Trigonal AgPtCrF6 from first principles

The starting structure is that of LiPdGaF6 (P-31c), with Ga replaced by Cr, Pd replaced by Pt, and Li replaced by Ag.

Method
VASP relaxed the atoms and the lattice in PBE+U, with PBE PAW potentials (F, Cr_pv, Ag, Pt), a 520 eV cutoff, Gaussian smearing of 0.05 eV, U = 3.7 eV on Cr d and 5×5×3 k-points along the computed cell's own vectors. r2SCAN was run once at that geometry, with no U, from the same starting spins. Its potential for Cr has the 3p shell in the core. The spins are collinear and spin–orbit coupling is left out, so no moment has an orbital part. An atom's moment is the part within a sphere round it, so the atoms' moments needn't add up to the cell's. In a test, such moments on V to Ni lay typically 0.2 to 0.4 μB from measured ordered moments. In a test, a search of spin orders like the one below ended with antiparallel spins for three in four known antiferromagnets, and with parallel ones for seven in eight ferromagnets.

Computing times, on virtual CPUs of a shared Intel Xeon server
Method | k-points | Work | Runs | Total CPU time
PBE+U (VASP) | 5×5×3 | 1 cell of 18 atoms, relaxed | 16 | 15 h
r2SCAN (VASP) | 5×5×3 | 1 cell of 18 atoms, fixed geometry | 1 | 8.9 h
A total includes any relaxation, mostly from another method's geometry, and further runs for band edges, spin states, other properties or references, whose cells and meshes can differ.

The PBE+U formation energy is against the pure elements, each relaxed by the same method but with no U on Cr. It includes the fitted corrections of Wang et al. (2021) that the Materials Project uses: −0.462 eV for each F and −1.999 eV for each Cr. In a test on known compounds, such values lay typically 0.05 eV per atom from measured enthalpies, and over 0.18 in one case of ten. It doesn't show whether the crystal is stable against other compounds.

Structure
The crystal is trigonal (P31c). Its 18-atom cell in JSON:
{"lattice_angstrom": [[5.7128, 0.0, 0.0], [-2.8564, 4.9474, 0.0], [0.0, 0.0, 8.9202]], "species": ["F", "F", "F", "F", "F", "F", "F", "F", "F", "F", "F", "F", "Cr", "Cr", "Ag", "Ag", "Pt", "Pt"], "fractional": [[0.0663, 0.3665, 0.373], [0.9316, 0.2992, 0.873], [0.6976, 0.629, 0.873], [0.3678, 0.0651, 0.873], [0.624, 0.9401, 0.1215], [0.6302, 0.6963, 0.373], [0.3004, 0.9304, 0.373], [0.3163, 0.3728, 0.1215], [0.374, 0.3151, 0.6215], [0.0566, 0.6804, 0.1215], [0.9414, 0.6228, 0.6215], [0.6816, 0.0554, 0.6215], [0.3323, 0.6644, 0.2465], [0.6657, 0.3311, 0.7465], [0.6657, 0.3311, 0.2599], [0.3323, 0.6644, 0.7599], [0.999, 0.9978, 0.0015], [0.999, 0.9978, 0.5015]]}

Spin moments in μB, in the same order of atoms:
PBE+U: 0.05 −0.05 −0.05 −0.05 −0.06 0.05 0.05 −0.06 0.06 −0.06 0.06 0.06 2.96 −2.96 0.00 0.00 −1.48 1.48
r2SCAN: 0.05 −0.05 −0.05 −0.05 −0.04 0.05 0.05 −0.04 0.04 −0.04 0.04 0.04 2.90 −2.90 0.00 0.00 −1.57 1.57

Results
Net spin moment of the 18-atom cell: PBE+U gives 0.00 μB, r2SCAN gives 0.00 μB
Formation energy: PBE+U gives −1.885 eV/atom
Volume: PBE+U gives 14.01 Å³ per atom

In PBE+U the state given has antiparallel spins that cancel, and a gap at the computed k-points. Its spins started with sizes of 4 μB on Cr. The crystal was first relaxed from a start with parallel spins, and one other pattern of signs was then tried at that geometry. That lay 21 meV per atom of Cr below the first state, so it was relaxed in its turn and was taken further. The first had parallel spins, with a net moment of 5.94 μB for this cell. An order that wasn't tried may lie lower. While the symmetry was kept, the lowest of these states had partly filled d levels and no gap. So it was relaxed again with no symmetry, which lets the d orbitals fill otherwise. That lowered it by 52 meV per atom, and gave the structure and values here. The orders weren't compared again. Any distortions of under 0.02 Å were then averaged out. The crystal started in the space group P-31c and ended in P31c. That change may belong to this one state at 0 K, and need not be seen in a sample.